Orthorhombic Ru3Ni from first principles

This crystal was modelled from Ru3Al (Immm; itself made from TiMo3 by substitution) by replacing Al by Ni.

How was it computed?
PBEsol: plane-wave DFT (VASP), gave the structure
PET-OMat-S: machine-learned potential, relaxed for itself

Computing times, on virtual CPUs of a shared server
Method | k-points | One run
PBEsol (VASP) | 13×13×13 | 3.4 min on 2 CPUs
TPSS (VASP) | 13×13×13 | 5.8 min on 8 CPUs
PET-OMat-S | n/a | under 1 s on 1 CPU
One run is the wall time to compute the 4-atom cell from scratch, at fixed geometry with those k-points, plus any analysis of its bands, orbitals and charges, which differs between methods.

A machine-learned potential finds that this structure, once disturbed, distorts and gains at least 193 meV per atom. The density of states is a broadened average over interpolated bands, and can be 20% or more from the value at the Fermi level itself. The properties listed below are for a state with no moment on Ni. The Fermi velocity is from interpolated bands, which at times puts it 10 to 20% too low.

What does the calculation predict?
Method | Formation energy (eV/atom) | Volume per atom (Å³) | Density of states at E_F (states/eV per atom) | Mean Fermi velocity (10⁵ m/s)
PBEsol | 0.336 | 12.80 | 1.12 | 3.4
PET-OMat-S | 0.325 | 13.26 | n/a | n/a

It has no band gap in PBEsol, and the states at the Fermi level are mainly Ru d and Ni d.

What is known of its stability?
At 0 K, PET-OMat-S finds it unstable against strain. In PBEsol it is unstable against its elements.

Where are the atoms?
data_Ru3Ni
_symmetry_space_group_name_H-M 'Immm'
_symmetry_Int_Tables_number 71
_cell_length_a 2.753
_cell_length_b 4.241
_cell_length_c 8.771
_cell_angle_alpha 90
_cell_angle_beta 90
_cell_angle_gamma 90
loop_
_atom_site_label
_atom_site_fract_x
_atom_site_fract_y
_atom_site_fract_z
Ni1 0 0.5 0
Ru1 0 0 0.2751
Ru2 0.5 0 0